Relaxed structures: InGa2P3

In InGa2P3, every Ga atom was replaced by B or Al. Each began in the structure of InGa2P3, and the atoms and the lattice relaxed within its symmetry.

InAl2P3 (Imm2), held on the lattice of InGa2P3, relaxed in PBEsol (VASP):
{"group": "Imm2", "cell": {"a": 3.939, "b": 11.833, "c": 5.593}, "sites": [["Al", "4d", 0, 0.3311, 0], ["In", "2a", 0, 0, 0.9988], ["P", "2b", 0, 0.5, 0.7777], ["P", "4d", 0, 0.1752, 0.7367]]}
